Relaxed structures: CuZnSSe

Films of CuZnSSe with (11-20) faces were cut to different thicknesses. Each has the bulk's composition, and bare surfaces. Indices refer to the conventional cell of the ordered crystal (P3m1). The in-plane lattice was held at the bulk's, and all atoms relaxed.

The (11-20) surface of CuZnSSe (P3m1), 3.8 Å film, relaxed in PBE (GPAW):
8
Lattice="6.5349 0 0 0 6.6038 0 0 0 14.9061" pbc="T T F"
S 4.163 0.929 6.159
Se 1.006 5.57 6.729
Cu 6.215 0.886 6.943
Zn 3.32 5.823 7.386
Zn 3.32 2.521 7.52
Cu 6.215 4.188 7.963
Se 1.006 2.268 8.177
S 4.163 4.231 8.747

The (11-20) surface of CuZnSSe (P3m1), 5.7 Å film, relaxed in PBE (GPAW):
12
Lattice="6.5349 0 0 0 6.6038 0 0 0 16.8122" pbc="T T F"
S 4.125 1.269 6.36
Se 0.927 5.411 6.421
Cu 6.192 0.702 6.915
Zn 3.238 5.87 6.899
Se 0.866 2.149 8.406
Zn 3.426 2.175 8.406
Cu 0.07 4.393 8.406
S 4.249 4.403 8.406
Cu 6.192 0.702 9.897
Zn 3.238 5.87 9.914
Se 0.927 5.411 10.391
S 4.125 1.269 10.453

The (11-20) surface of CuZnSSe (P3m1), 7.6 Å film, relaxed in PBE (GPAW):
16
Lattice="6.5349 0 0 0 6.6038 0 0 0 18.7183" pbc="T T F"
S 4.108 1.263 6.316
Se 0.931 5.457 6.433
Cu 6.169 0.715 6.874
Zn 3.232 5.9 7.002
Zn 3.382 2.201 8.301
Cu 0.015 4.366 8.315
Se 0.836 2.107 8.413
S 4.2 4.407 8.452
S 4.2 1.105 10.266
Se 0.836 5.409 10.306
Cu 0.015 1.064 10.403
Zn 3.382 5.503 10.418
Zn 3.232 2.598 11.716
Cu 6.169 4.017 11.844
Se 0.931 2.155 12.285
S 4.108 4.565 12.403
